Sc3AgN (Pm-3m)

This crystal was built from Sc3InN (Pm-3m) by replacing In by Ag.

The geometry is from PBEsol (420 eV cutoff) under symmetry constraints. Values from the machine-learned potential PET-MAD-S 1.6 follow a separate relaxation.

Computing times, on virtual CPUs of a shared Intel Xeon (Granite Rapids) server
Method | k-points | One run
PBEsol | 9×9×9 | 15 s on 1 CPU
r2SCAN | 9×9×9 | 12 s on 1 CPU
PET-MAD-S 1.6 | n/a | under 1 s on 1 CPU
One run is the wall time to compute the 5-atom cell from scratch, at fixed geometry with those k-points, plus any analysis of its bands, orbitals and charges, which differs between methods.

A machine-learned potential finds that this structure, once disturbed, distorts and gains at least 27 meV per atom. The plasma energy is the unscreened one, from the bands' slopes on the Fermi surface, which was sampled on a fine grid of its own, and not on the k-mesh. It is not the plasmon's energy, which is shifted by transitions between bands. Among metals that have been measured, Drude fits to optical data mostly come within 10% of such values for simple and noble metals. They are up to about 40% lower for transition metals and their compounds, and lower still for strongly correlated ones. The product ρλ of resistivity and mean free path follows from the Fermi surface alone, which was sampled on a fine grid of its own, and not on the k-mesh. It assumes one mean free path λ for all electrons, and gives neither ρ nor λ by itself. The smaller it is, the less resistivity a thin film's or wire's surfaces add. As a guide to real films it is rough: among metals that have been measured, fits to resistivity against thickness match it for some, and are larger for most, at times tenfold.

The crystal is cubic (Pm-3m). Its primitive cell in JSON:
{"lattice_angstrom": [[4.3803, 0.0, 0.0], [0.0, 4.3803, 0.0], [0.0, 0.0, 4.3803]], "species": ["N", "Sc", "Sc", "Sc", "Ag"], "fractional": [[0.5, 0.5, 0.5], [0.5, 0.5, 0.0], [0.5, 0.0, 0.5], [0.0, 0.5, 0.5], [0.0, 0.0, 0.0]]}

Formation energy (eV/atom): PBEsol gives −0.972, PET-MAD-S 1.6 gives −1.075
Volume per atom (Å³): PBEsol gives 16.81, PET-MAD-S 1.6 gives 16.93
Drude plasma energy (mean over directions), in eV: PBEsol gives 2.27
Resistivity times mean free path, ρλ (mean over directions), in 10⁻¹⁶ Ω m²: PBEsol gives 11.1

It has no band gap in PBEsol, and the states at the Fermi level are mainly Sc d.

At 0 K, PBEsol finds no imaginary vibration at the zone centre, though PET-MAD-S 1.6 finds it unstable, with imaginary vibration in a supercell of 40 atoms (down to 60i cm⁻¹).